Relaxed structures: Ta3NbV2C6

In Ta3NbV2C6, one V atom in 8 (site 1 of 2) was replaced by Ti, Zr or Hf. All runs used one cell of 48 atoms, in which the atoms and the lattice relaxed.

Ta3NbV2C6 (P4mm), relaxed in HSE06:
{"group": "P4mm", "cell": {"a": 3.089, "c": 13.034}, "sites": [["C", "1a", 0, 0, 0.1749], ["C", "1a", 0, 0, 0.4927], ["C", "1a", 0, 0, 0.8297], ["C", "1b", 0.5, 0.5, 0.0034], ["C", "1b", 0.5, 0.5, 0.3407], ["C", "1b", 0.5, 0.5, 0.6585], ["Nb", "1b", 0.5, 0.5, 0.1778], ["Ta", "1a", 0, 0, 0.0018], ["Ta", "1a", 0, 0, 0.6559], ["Ta", "1b", 0.5, 0.5, 0.8325], ["V", "1a", 0, 0, 0.3414], ["V", "1b", 0.5, 0.5, 0.4906]]}

Ti substituting for V (site 1 of 2) in Ta3NbV2C6 (P4mm), 1 in 8, relaxed in r2SCAN:
{"group": "I4mm", "cell": {"a": 6.221, "c": 26.229}, "sites": [["C", "2a", 0, 0, 0.0844], ["C", "2a", 0, 0, 0.2521], ["C", "2a", 0, 0, 0.4134], ["C", "2a", 0, 0, 0.5851], ["C", "2a", 0, 0, 0.7529], ["C", "2a", 0, 0, 0.9125], ["C", "4b", 0, 0.5, 0.0849], ["C", "4b", 0, 0.5, 0.2532], ["C", "4b", 0, 0.5, 0.4131], ["C", "8c", 0.2478, 0.2478, 0.8299], ["C", "8c", 0.2496, 0.2496, 0.1704], ["C", "8c", 0.25, 0.25, 0.9989], ["Nb", "8c", 0.2499, 0.2499, 0.4117], ["Ta", "2a", 0, 0, 0.1733], ["Ta", "2a", 0, 0, 0.4993], ["Ta", "2a", 0, 0, 0.6703], ["Ta", "2a", 0, 0, 0.9985], ["Ta", "4b", 0, 0.5, 0.1723], ["Ta", "4b", 0, 0.5, 0.499], ["Ta", "8c", 0.2488, 0.2488, 0.0838], ["Ti", "2a", 0, 0, 0.3292], ["V", "2a", 0, 0, 0.8303], ["V", "4b", 0, 0.5, 0.3294], ["V", "8c", 0.2359, 0.2359, 0.7541]]}

Ti substituting for V (site 1 of 2) in Ta3NbV2C6 (P4mm), 1 in 8, relaxed in PBEsol:
{"group": "I4mm", "cell": {"a": 6.186, "c": 26.039}, "sites": [["C", "2a", 0, 0, 0.0844], ["C", "2a", 0, 0, 0.2521], ["C", "2a", 0, 0, 0.4133], ["C", "2a", 0, 0, 0.585], ["C", "2a", 0, 0, 0.7532], ["C", "2a", 0, 0, 0.9123], ["C", "4b", 0, 0.5, 0.0848], ["C", "4b", 0, 0.5, 0.2534], ["C", "4b", 0, 0.5, 0.4129], ["C", "8c", 0.2477, 0.2477, 0.8299], ["C", "8c", 0.2497, 0.2497, 0.1705], ["C", "8c", 0.25, 0.25, 0.4989], ["Nb", "8c", 0.25, 0.25, 0.4121], ["Ta", "2a", 0, 0, 0.1721], ["Ta", "2a", 0, 0, 0.4989], ["Ta", "2a", 0, 0, 0.6704], ["Ta", "2a", 0, 0, 0.9985], ["Ta", "4b", 0, 0.5, 0.1717], ["Ta", "4b", 0, 0.5, 0.4988], ["Ta", "8c", 0.249, 0.249, 0.0841], ["Ti", "2a", 0, 0, 0.3298], ["V", "2a", 0, 0, 0.8306], ["V", "4b", 0, 0.5, 0.3301], ["V", "8c", 0.238, 0.238, 0.7535]]}

Ti substituting for V (site 1 of 2) in Ta3NbV2C6 (P4mm), 1 in 8, relaxed in HSE06:
{"group": "I4mm", "cell": {"a": 6.191, "c": 26.092}, "sites": [["C", "2a", 0, 0, 0.0845], ["C", "2a", 0, 0, 0.2524], ["C", "2a", 0, 0, 0.413], ["C", "2a", 0, 0, 0.5852], ["C", "2a", 0, 0, 0.7532], ["C", "2a", 0, 0, 0.9121], ["C", "4b", 0, 0.5, 0.0851], ["C", "4b", 0, 0.5, 0.2536], ["C", "4b", 0, 0.5, 0.4127], ["C", "8c", 0.2476, 0.2476, 0.8298], ["C", "8c", 0.2496, 0.2496, 0.1707], ["C", "8c", 0.25, 0.25, 0.4984], ["Nb", "8c", 0.25, 0.25, 0.4117], ["Ta", "2a", 0, 0, 0.1734], ["Ta", "2a", 0, 0, 0.4992], ["Ta", "2a", 0, 0, 0.6704], ["Ta", "2a", 0, 0, 0.9986], ["Ta", "4b", 0, 0.5, 0.1725], ["Ta", "4b", 0, 0.5, 0.499], ["Ta", "8c", 0.2486, 0.2486, 0.0835], ["Ti", "2a", 0, 0, 0.3291], ["V", "2a", 0, 0, 0.8301], ["V", "4b", 0, 0.5, 0.3295], ["V", "8c", 0.2337, 0.2337, 0.7544]]}

Zr substituting for V (site 1 of 2) in Ta3NbV2C6 (P4mm), 1 in 8, relaxed in r2SCAN:
{"group": "I4mm", "cell": {"a": 6.239, "c": 26.338}, "sites": [["C", "2a", 0, 0, 0.0838], ["C", "2a", 0, 0, 0.2486], ["C", "2a", 0, 0, 0.4161], ["C", "2a", 0, 0, 0.5854], ["C", "2a", 0, 0, 0.7527], ["C", "2a", 0, 0, 0.9128], ["C", "4b", 0, 0.5, 0.085], ["C", "4b", 0, 0.5, 0.2529], ["C", "4b", 0, 0.5, 0.4136], ["C", "8c", 0.2412, 0.2412, 0.8301], ["C", "8c", 0.2498, 0.2498, 0.4993], ["C", "8c", 0.25, 0.25, 0.6699], ["Nb", "8c", 0.2474, 0.2474, 0.913], ["Ta", "2a", 0, 0, 0.1713], ["Ta", "2a", 0, 0, 0.4993], ["Ta", "2a", 0, 0, 0.6704], ["Ta", "2a", 0, 0, 0.9992], ["Ta", "4b", 0, 0.5, 0.1722], ["Ta", "4b", 0, 0.5, 0.4992], ["Ta", "8c", 0.2489, 0.2489, 0.0837], ["V", "2a", 0, 0, 0.8298], ["V", "4b", 0, 0.5, 0.3291], ["V", "8c", 0.2342, 0.2342, 0.7532], ["Zr", "2a", 0, 0, 0.3295]]}

Zr substituting for V (site 1 of 2) in Ta3NbV2C6 (P4mm), 1 in 8, relaxed in PBEsol:
{"group": "I4mm", "cell": {"a": 6.203, "c": 26.15}, "sites": [["C", "2a", 0, 0, 0.0837], ["C", "2a", 0, 0, 0.2486], ["C", "2a", 0, 0, 0.4161], ["C", "2a", 0, 0, 0.5854], ["C", "2a", 0, 0, 0.7529], ["C", "2a", 0, 0, 0.9126], ["C", "4b", 0, 0.5, 0.0849], ["C", "4b", 0, 0.5, 0.2531], ["C", "4b", 0, 0.5, 0.4133], ["C", "8c", 0.2411, 0.2411, 0.8301], ["C", "8c", 0.2498, 0.2498, 0.4993], ["C", "8c", 0.25, 0.25, 0.6701], ["Nb", "8c", 0.2479, 0.2479, 0.9133], ["Ta", "2a", 0, 0, 0.1703], ["Ta", "2a", 0, 0, 0.4994], ["Ta", "2a", 0, 0, 0.6704], ["Ta", "2a", 0, 0, 0.9989], ["Ta", "4b", 0, 0.5, 0.1716], ["Ta", "4b", 0, 0.5, 0.499], ["Ta", "8c", 0.2492, 0.2492, 0.084], ["V", "2a", 0, 0, 0.8302], ["V", "4b", 0, 0.5, 0.3299], ["V", "8c", 0.2355, 0.2355, 0.7528], ["Zr", "2a", 0, 0, 0.3299]]}

Zr substituting for V (site 1 of 2) in Ta3NbV2C6 (P4mm), 1 in 8, relaxed in HSE06:
{"group": "I4mm", "cell": {"a": 6.208, "c": 26.205}, "sites": [["C", "2a", 0, 0, 0.0839], ["C", "2a", 0, 0, 0.2487], ["C", "2a", 0, 0, 0.4158], ["C", "2a", 0, 0, 0.5856], ["C", "2a", 0, 0, 0.753], ["C", "2a", 0, 0, 0.9123], ["C", "4b", 0, 0.5, 0.0851], ["C", "4b", 0, 0.5, 0.2534], ["C", "4b", 0, 0.5, 0.4132], ["C", "8c", 0.2407, 0.2407, 0.83], ["C", "8c", 0.2497, 0.2497, 0.4989], ["C", "8c", 0.2499, 0.2499, 0.6702], ["Nb", "8c", 0.2474, 0.2474, 0.913], ["Ta", "2a", 0, 0, 0.1713], ["Ta", "2a", 0, 0, 0.4992], ["Ta", "2a", 0, 0, 0.6707], ["Ta", "2a", 0, 0, 0.9991], ["Ta", "4b", 0, 0.5, 0.1724], ["Ta", "4b", 0, 0.5, 0.4991], ["Ta", "8c", 0.2487, 0.2487, 0.0834], ["V", "2a", 0, 0, 0.8295], ["V", "4b", 0, 0.5, 0.3293], ["V", "8c", 0.2327, 0.2327, 0.7536], ["Zr", "2a", 0, 0, 0.3295]]}

Hf substituting for V (site 1 of 2) in Ta3NbV2C6 (P4mm), 1 in 8, relaxed in r2SCAN:
{"group": "I4mm", "cell": {"a": 6.235, "c": 26.321}, "sites": [["C", "2a", 0, 0, 0.0839], ["C", "2a", 0, 0, 0.2491], ["C", "2a", 0, 0, 0.4155], ["C", "2a", 0, 0, 0.5854], ["C", "2a", 0, 0, 0.7527], ["C", "2a", 0, 0, 0.9127], ["C", "4b", 0, 0.5, 0.085], ["C", "4b", 0, 0.5, 0.2529], ["C", "4b", 0, 0.5, 0.4135], ["C", "8c", 0.2429, 0.2429, 0.8301], ["C", "8c", 0.2498, 0.2498, 0.4992], ["C", "8c", 0.25, 0.25, 0.17], ["Hf", "2a", 0, 0, 0.3296], ["Nb", "8c", 0.2475, 0.2475, 0.9129], ["Ta", "2a", 0, 0, 0.1717], ["Ta", "2a", 0, 0, 0.4993], ["Ta", "2a", 0, 0, 0.6704], ["Ta", "2a", 0, 0, 0.9991], ["Ta", "4b", 0, 0.5, 0.1722], ["Ta", "4b", 0, 0.5, 0.4992], ["Ta", "8c", 0.2489, 0.2489, 0.0836], ["V", "2a", 0, 0, 0.8299], ["V", "4b", 0, 0.5, 0.3292], ["V", "8c", 0.2343, 0.2343, 0.7534]]}

Hf substituting for V (site 1 of 2) in Ta3NbV2C6 (P4mm), 1 in 8, relaxed in PBEsol:
{"group": "I4mm", "cell": {"a": 6.2, "c": 26.135}, "sites": [["C", "2a", 0, 0, 0.0838], ["C", "2a", 0, 0, 0.2491], ["C", "2a", 0, 0, 0.4155], ["C", "2a", 0, 0, 0.5853], ["C", "2a", 0, 0, 0.7529], ["C", "2a", 0, 0, 0.9125], ["C", "4b", 0, 0.5, 0.0849], ["C", "4b", 0, 0.5, 0.2531], ["C", "4b", 0, 0.5, 0.4133], ["C", "8c", 0.2426, 0.2426, 0.8301], ["C", "8c", 0.2498, 0.2498, 0.4992], ["C", "8c", 0.25, 0.25, 0.1702], ["Hf", "2a", 0, 0, 0.3299], ["Nb", "8c", 0.248, 0.248, 0.9132], ["Ta", "2a", 0, 0, 0.1707], ["Ta", "2a", 0, 0, 0.4993], ["Ta", "2a", 0, 0, 0.6704], ["Ta", "2a", 0, 0, 0.9989], ["Ta", "4b", 0, 0.5, 0.1716], ["Ta", "4b", 0, 0.5, 0.499], ["Ta", "8c", 0.2491, 0.2491, 0.0839], ["V", "2a", 0, 0, 0.8303], ["V", "4b", 0, 0.5, 0.3299], ["V", "8c", 0.2356, 0.2356, 0.7529]]}

Hf substituting for V (site 1 of 2) in Ta3NbV2C6 (P4mm), 1 in 8, relaxed in HSE06:
{"group": "I4mm", "cell": {"a": 6.206, "c": 26.192}, "sites": [["C", "2a", 0, 0, 0.0839], ["C", "2a", 0, 0, 0.2491], ["C", "2a", 0, 0, 0.4154], ["C", "2a", 0, 0, 0.5855], ["C", "2a", 0, 0, 0.753], ["C", "2a", 0, 0, 0.9122], ["C", "4b", 0, 0.5, 0.0851], ["C", "4b", 0, 0.5, 0.2534], ["C", "4b", 0, 0.5, 0.4131], ["C", "8c", 0.2419, 0.2419, 0.83], ["C", "8c", 0.2497, 0.2497, 0.4989], ["C", "8c", 0.25, 0.25, 0.6702], ["Hf", "2a", 0, 0, 0.3296], ["Nb", "8c", 0.2474, 0.2474, 0.913], ["Ta", "2a", 0, 0, 0.1716], ["Ta", "2a", 0, 0, 0.4991], ["Ta", "2a", 0, 0, 0.6707], ["Ta", "2a", 0, 0, 0.999], ["Ta", "4b", 0, 0.5, 0.1724], ["Ta", "4b", 0, 0.5, 0.4991], ["Ta", "8c", 0.2487, 0.2487, 0.0834], ["V", "2a", 0, 0, 0.8296], ["V", "4b", 0, 0.5, 0.3293], ["V", "8c", 0.2327, 0.2327, 0.7537]]}
